Crystal record: Ga3AlSbP2N (Pmm2)

This crystal was modelled from Ga3AlN4 (Pmm2; itself made from GaN by substitution) by replacing 75% of the N by P in an ordered pattern, then replacing P by Sb, then replacing 66.7% of the Sb by P in an ordered pattern.

How was it computed?
The geometry is from r2SCAN (500 eV cutoff) under symmetry constraints. Values from the hybrid HSE06 and PBEsol follow a separate relaxation.

Computing times, on virtual CPUs of a shared AMD EPYC server
Method | k-points | One run
r2SCAN | 9×4×6 | 54 s on 1 CPU
PBEsol | 9×4×6 | 49 s on 1 CPU
r2SCAN+SOC | 9×4×6 | 2.2 min on 1 CPU
HSE06 | 7×3×5 | 76 s on 2 CPUs
One run is the wall time to compute the 8-atom cell from scratch, at fixed geometry with those k-points, plus any analysis of its bands, orbitals and charges, which differs between methods.

The formation energy's elemental references include orthorhombic P. The hardness isn't simulated, but is estimated as 0.151 times the shear modulus, by Teter's empirical rule. In tests on known covalent crystals, that was typically within 20% of the measured hardness, and at times 50% off. It leaves out the hardening of real samples by alloying, dopants and other defects. HSE06 tends to make a metal's bands too wide and its moments too large, so a GGA is often nearer to measurement.

What does the calculation predict?
Property | Method and value
Formation energy (eV/atom) | r2SCAN gives −0.396, HSE06 gives −0.362, PBEsol gives −0.314
Volume per atom (Å³) | r2SCAN gives 19.04, HSE06 gives 19.06, PBEsol gives 18.79
Bulk modulus (GPa) | HSE06 gives 88, PBEsol gives 83
Vickers hardness estimate (GPa) | HSE06 gives 8.0, PBEsol gives 6.6

It has no band gap in r2SCAN. It has none in HSE06 either.

What is known of its stability?
At 0 K, r2SCAN finds no imaginary vibration at the zone centre. Its r2SCAN energy of mixing from Ga3AlSb3N and Ga3AlP3N in the Pmm2 structure is +13 meV/atom.

Where are the atoms?
The crystal is orthorhombic (Pmm2). Its primitive cell in POSCAR format:
Ga3AlSbP2N
1.0
3.7308 0 0
0 7.7364 0
0 0 5.2787
P N Sb Al Ga
2 1 1 1 3
Direct
0.5 0.7195 0.2575
0.5 0.2805 0.2575
0 0.5 0.751
0 0 0.7534
0.5 0.5 0.5788
0 0.7004 0.9887
0 0.2996 0.9887
0.5 0 0.4243